Monoclinic MgMnS2 from first principles

The starting structure is Materials Project mp-2210635.

How was it computed?
VASP relaxed the cell in PBE, with PBE PAW potentials (Mg, S, Mn_pv), a 500 eV cutoff, Gaussian smearing of 0.02 eV. That geometry also served for the hybrid HSE06 (VASP). A copy was also relaxed with the machine-learned potential PET-OMat-S.

Computing times, on virtual CPUs of a shared server
Method | k-points | One run
PBE (VASP) | 4×8×4 | 4.6 min on 1 CPU
HSE06 (VASP) | 3×4×2 | 12 min on 2 CPUs
PET-OMat-S | n/a | under 1 s on 1 CPU
One run is the wall time to compute the 8-atom cell from scratch, at fixed geometry with those k-points, plus any analysis of its bands, orbitals and charges, which differs between methods.

The relaxed crystal lies within 0.1 Å of the higher symmetry P-3m1. In a test of crystals so near a higher symmetry, about one in twenty had stopped over 1 meV per atom short of its minimum. The formation energy's elemental references include antiferromagnetic fcc Mn and the S8 molecule. Bulk MgMnS2 was computed with one antiparallel order, which can lower its symmetry. At its relaxed geometry under PBE, the parallel order ends about 135 meV per magnetic atom higher, and no other order was tried.

Where are the atoms?
The crystal is monoclinic (C2/m). Its 8-atom cell in extended XYZ format, in Å:
8
Lattice="6.1196 0 -0.1151 0 -3.6475 0 -0.1387 0 -6.316" pbc="T T T"
Mg 2.927 0 -6.106
Mg 2.996 -1.824 -2.948
S 4.565 0 -1.928
S 1.428 0 -3.968
S 4.496 -1.824 -5.086
S 1.497 -1.824 -0.81
Mn -0.133 0 -6.048
Mn -0.063 -1.824 -2.89

What does the calculation predict?
Band gap (eV): PBE gives 0.83, HSE06 gives 3.04
Formation energy (eV/atom): PBE gives −0.956, PET-OMat-S gives −0.950
Volume per atom (Å³): PBE gives 17.63, PET-OMat-S gives 17.82
Bulk modulus (GPa): PET-OMat-S gives 73

In PBE the gap is nearly direct; the valence edge is mainly S p and Mn d; the conduction edge is mainly Mn d.

What is known of its stability?
At 0 K, PET-OMat-S finds no imaginary vibration in a supercell of 64 atoms.